Relaxed structures: Bi2Br3I3

A uniaxial stress strained a sheet of Bi2Br3I3 in its plane, at right angles to a shortest lattice vector. Positive strain is tensile. The atoms and the rest of the lattice relaxed, so that the only stress is the imposed one.

A sheet of Bi2Br3I3, relaxed in PBE (VASP):
8
Lattice="0 7.596 0 -6.591 -3.798 0 0 0 16.7103" pbc="T T F"
I 0 2.707 6.446
Br -2.424 -1.351 6.721
Br -4.167 2.447 6.721
Bi -4.398 0.005 8.35
Bi -2.193 3.803 8.35
Br 0 4.884 9.949
I -4.313 -2.449 10.218
I -2.278 1.349 10.218

A sheet of Bi2Br3I3, +1.2% uniaxial strain in its plane, at right angles to a shortest lattice vector, relaxed in PBE (VASP):
8
Lattice="0 7.5577 0 -6.671 -3.7789 0 0 0 16.7103" pbc="T T F"
I 0 2.697 6.454
Br -2.483 -1.335 6.721
Br -4.188 2.444 6.721
Bi -4.464 0.007 8.352
Bi -2.207 3.785 8.352
Br 0 4.86 9.945
I -4.351 -2.45 10.213
I -2.32 1.329 10.213

A sheet of Bi2Br3I3, +2.4% uniaxial strain in its plane, at right angles to a shortest lattice vector, relaxed in PBE (VASP):
8
Lattice="0 7.5249 0 -6.7501 -3.7625 0 0 0 16.7103" pbc="T T F"
I 0 2.693 6.462
Br -2.544 -1.323 6.72
Br -4.206 2.439 6.72
Bi -4.528 0.008 8.354
Bi -2.222 3.77 8.354
Br 0 4.838 9.941
I -2.364 1.312 10.211
I -4.386 5.075 10.211

A sheet of Bi2Br3I3, +4.8% uniaxial strain in its plane, at right angles to a shortest lattice vector, relaxed in PBE (VASP):
8
Lattice="0 7.4587 0 -6.9083 -3.7293 0 0 0 16.7103" pbc="T T F"
I 0 2.679 6.48
Br -2.662 -1.297 6.72
Br -4.246 2.432 6.72
Bi -4.656 0.011 8.358
Bi -2.252 3.74 8.358
Br 0 4.792 9.932
I -2.452 1.28 10.203
I -4.456 5.01 10.203

A sheet of Bi2Br3I3, +4.8% uniaxial strain in its plane, at right angles to a shortest lattice vector, other dimensions held, relaxed in PBE (VASP):
8
Lattice="0 7.5977 0 -6.9083 -3.7989 0 0 0 16.7103" pbc="T T F"
I 0 2.758 6.482
Br -2.664 -1.347 6.731
Br -4.244 2.452 6.731
Bi -4.643 0.008 8.355
Bi -2.265 3.807 8.355
Br 0 4.84 9.927
I -2.467 1.34 10.196
I -4.441 5.139 10.196
